Relaxed structures: SiO2

The amount of Bi in SiO2 was varied, by putting it in place of one Si atom (site 3 of 4) in cells of 24 and 12 atoms. In each cell the atoms and the lattice relaxed.

Bi substituting for Si (site 3 of 4) in SiO2 (P1), 12.5% Bi, spin-polarized, relaxed in PBEsol (VASP):
24
Lattice="2.8174 -3.7969 -6.2408 -3.6525 3.1088 -6.1327 3.3496 6.9206 0.5296" pbc="T T T"
Si 1.642 5.946 -10.384
O 0.598 4.763 -10.051
O 3.096 5.663 -9.69
Si -2.006 1.581 -9.239
Si -0.652 4.157 -9.219
O 1.619 1.992 -9.083
O 1.412 -2.586 -8.503
O -1.204 0.899 -7.98
O -0.252 3.819 -7.675
Bi 0.541 1.943 -7.302
O 5.487 2.905 -5.86
O 1.765 2.651 -5.679
O -0.532 2.054 -4.595
Si 0.919 2.794 -4.284
O 0.703 4.345 -3.927
O 1.016 6.951 -3.891
O 2.508 -0.335 -3.823
O 4.702 4.248 -3.695
Si 1.492 8.398 -3.288
O 1.747 2.1 -3.072
Si 0.404 5.668 -3.062
O 3.625 6.064 -2.031
O 1.114 5.626 -1.578
Si 2.357 6.625 -1.193

Bi substituting for Si (site 3 of 4) in SiO2 (P1), 25% Bi, spin-polarized, relaxed in PBEsol (VASP):
12
Lattice="-5.0233 0.1213 -0.0506 1.3959 3.9006 -6.637 1.777 -7.1376 0.4662" pbc="T T T"
O 1.223 2.739 -6.368
O -0.81 2.505 -4.661
Si 2.43 -3.978 -4.425
O -2.718 -2.234 -4.43
O -2.284 0.337 -4.245
Si -1.958 1.855 -3.722
Si -2.93 -0.947 -3.459
O -1.545 -4.394 -3.349
O 0.482 -0.89 -3.175
O -2.221 -1.125 -1.994
O 0.294 -5.346 -1.685
Bi -0.517 -0.06 -1.529
